Computed properties of Cr2CoAl (F-43m)

The starting structure is that of Mn2CoGa (F-43m), with Ga replaced by Al and Mn replaced by Cr.

How was it computed?
Quantum ESPRESSO relaxed the cell in PBE, with GBRV 1.5 ultrasoft PBE pseudopotentials, cutoffs of 40 Ry for the orbitals and 320 Ry for the density, and Gaussian smearing of 0.1 eV. A copy was also relaxed with the machine-learned potential MACE-MPA-0.

Computing times, on virtual CPUs of a shared server
Method | k-points | One run
PBE (Quantum ESPRESSO) | 11×11×11 | 71 s on 2 CPUs
MACE-MPA-0 | n/a | under 1 s on 1 CPU
One run is the wall time to compute the 4-atom cell from scratch, at fixed geometry with those k-points, plus any analysis of its bands, orbitals and charges, which differs between methods.

The density of states is a broadened average over interpolated bands, and can be 20% or more from the value at the Fermi level itself. The orbitals' densities at the program's own Fermi level add up to more than the PBE density of states. Two such values in three are over 10% too low, and some by half. The properties listed below are for a state without spin. A further run found that under PBE a magnetic state lies lower, so the missing moment comes from the set-up and isn't that functional's prediction. The Fermi velocity is from interpolated bands, which at times puts it 10 to 20% too low.

Where are the atoms?
The crystal is cubic (F-43m). Its primitive cell in fractional coordinates:
a, b, c = 4.051, 4.051, 4.051 Å; α, β, γ = 60°, 60°, 60°
Al 0.25 0.25 0.25
Cr 0 0 0
Cr 0.75 0.75 0.75
Co 0.5 0.5 0.5

What is known of its stability?
At 0 K, MACE-MPA-0 finds no imaginary vibration in a supercell of 32 atoms.

What does the calculation predict?
Property | Method and value
Formation energy (eV/atom) | PBE gives −0.043, MACE-MPA-0 gives −0.118
Volume per atom (Å³) | PBE gives 11.75, MACE-MPA-0 gives 11.90
Bulk modulus (GPa) | MACE-MPA-0 gives 142
Density of states at E_F (states/eV per atom) | PBE gives 0.84
Mean Fermi velocity (10⁵ m/s) | PBE gives 1.6

It has no band gap in PBE, and the states at the Fermi level are mainly Cr d and Co d.

What has been measured?
The measured lattice constant a is 5.784 Å (Srivastava et al., 2020), while PBE gives 5.729 Å. The measured volume per atom is 12.09 Å³ (Srivastava et al., 2020), while PBE gives 11.75 Å³.